Computed properties of Ti4Ga2GeC (P-6m2)

This crystal was derived from Ti2GaC (P63/mmc) by making a 2 + 2 superlattice of C and Ge (0001) planes.

Structure relaxed by r2SCAN in the program VASP. Relaxed separately: PBEsol (VASP) and the machine-learned potential SevenNet-0.

Computing times, on virtual CPUs of a shared AMD EPYC server
Method | k-points | One run
r2SCAN (VASP) | 11×11×1 | not given
r2SCAN (GPAW) | 11×11×1 | 5.5 min on 8 CPUs
PBEsol (VASP) | 11×11×1 | not given
MVS (VASP) | 11×11×1 | not given
SevenNet-0 | n/a | under 1 s on 1 CPU
One run is the wall time to compute the 16-atom cell from scratch, at fixed geometry with those k-points, plus any analysis of its bands, orbitals and charges, which differs between methods.

An atom moved by 1.3 Å as the cell relaxed, so its bonds may not be those that it was built with. The formation energy's elemental references include diamond-cubic C. The density of states is a broadened average over interpolated bands, and can be 20% or more from the value at the Fermi level itself.

Method | Formation energy (eV/atom) | Volume per atom (Å³) | Bulk modulus (GPa) | Density of states within 0.4 eV of E_F (states/eV per atom)
r2SCAN | −0.591 | 15.10 | n/a | 0.61
PBEsol | −0.588 | 14.76 | n/a | 0.66
SevenNet-0 | −0.652 | 15.20 | 128 | n/a

It has no band gap in r2SCAN, and the states at the Fermi level are mainly Ti d.

At 0 K, SevenNet-0 finds it unstable, with imaginary vibration in a supercell of 64 atoms (down to 76i cm⁻¹).

{"space_group": "P-6m2 (No. 187)", "abc_angstrom": [3.024, 3.024, 30.491], "angles": [90, 90, 120], "sites": [["Ge", "2g", 0, 0, 0.1393], ["C", "2g", 0, 0, 0.3897], ["Ti", "2h", 0.3333, 0.6667, 0.2089], ["Ti", "2h", 0.3333, 0.6667, 0.3515], ["Ti", "2i", 0.6667, 0.3333, 0.0697], ["Ti", "2i", 0.6667, 0.3333, 0.4277], ["Ga", "1c", 0.3333, 0.6667, 0], ["Ga", "1d", 0.3333, 0.6667, 0.5], ["Ga", "2i", 0.6667, 0.3333, 0.2792]]}